Relaxed structures: PdPtSn2

Shear strain was applied to PdPtSn2 between [010] and [100]. The strain is the decrease of the right angle between them, in hundredths of a radian. Indices refer to the conventional cell of the ordered crystal (Pmn21). Only the atoms relaxed in the strained cells.

PdPtSn2 (Pmn21), +1.5% shear strain between [010] and [100], relaxed in PBEsol (VASP):
{"group": "P2_1", "cell": {"a": 3.953, "b": 6.331, "c": 6.11, "beta": 90.86}, "sites": [["Pd", "2a", 0.2515, 0.188, 0.739], ["Pt", "2a", 0.251, 0.3116, 0.2396], ["Sn", "2a", 0.2483, 0.5957, 0.561], ["Sn", "2a", 0.249, 0.9047, 0.0591]]}

PdPtSn2 (Pmn21), +3% shear strain between [010] and [100], relaxed in PBEsol (VASP):
{"group": "P2_1", "cell": {"a": 3.954, "b": 6.331, "c": 6.111, "beta": 91.72}, "sites": [["Pd", "2a", 0.2527, 0.1878, 0.7391], ["Pt", "2a", 0.2519, 0.3118, 0.2398], ["Sn", "2a", 0.2467, 0.5955, 0.5613], ["Sn", "2a", 0.2482, 0.9049, 0.0593]]}

PdPtSn2 (Pmn21), +4.5% shear strain between [010] and [100], relaxed in PBEsol (VASP):
{"group": "P2_1", "cell": {"a": 3.954, "b": 6.331, "c": 6.112, "beta": 92.58}, "sites": [["Pd", "2a", 0.2542, 0.1875, 0.7393], ["Pt", "2a", 0.2529, 0.312, 0.2401], ["Sn", "2a", 0.2449, 0.5952, 0.5617], ["Sn", "2a", 0.2471, 0.9052, 0.0596]]}
